Computed properties of Au4In3Sn3 (P3m1)

The starting structure is a calculated one from the Alexandria database (agm005267640).

Structure relaxed by r2SCAN in our DFT code. Relaxed separately: the machine-learned potential PET-OMat-S and BEEF-vdW (VASP).

Computing times, on virtual CPUs of a shared AMD EPYC server
Method | k-points | One run
r2SCAN (our DFT code) | 8×8×3 | 85 s on 1 CPU
r2SCAN (VASP) | 8×8×3 | not given
BEEF-vdW (VASP) | 8×8×3 | not given
revTPSS (VASP) | 8×8×3 | not given
HSE06 (our DFT code) | 8×8×3 | 91 s on 8 CPUs
PET-OMat-S | n/a | under 1 s on 1 CPU
One run is the wall time to compute the 10-atom cell from scratch, at fixed geometry with those k-points, plus any analysis of its bands, orbitals and charges, which differs between methods.

BEEF-vdW is a GGA with nonlocal correlation for dispersion forces, fitted with surface chemistry in mind. The density of states is a broadened average over interpolated bands, and can be 20% or more from the value at the Fermi level itself.

Property | Method and value
Formation energy (eV/atom) | r2SCAN gives −0.201, PET-OMat-S gives −0.218, BEEF-vdW gives −0.147
Bulk modulus (GPa) | PET-OMat-S gives 61
Density of states within 0.4 eV of E_F (states/eV per atom) | r2SCAN gives 0.32, BEEF-vdW gives 0.38

At 0 K, PBEsol in our DFT code finds no imaginary vibration at the zone centre.

The crystal is trigonal (P3m1). Its primitive cell in POSCAR format:
Au4In3Sn3
1.0
4.5357 0 0
-2.2678 -3.928 0
0 0 -13.2792
In Sn Au
3 3 4
Direct
0 0 0.5691
0 0 0.2134
0.6667 0.3333 0.0738
0.6667 0.3333 0.7124
0.3333 0.6667 0.9008
0.3333 0.6667 0.3907
0 0 0.9994
0 0 0.7848
0.6667 0.3333 0.4992
0.6667 0.3333 0.2868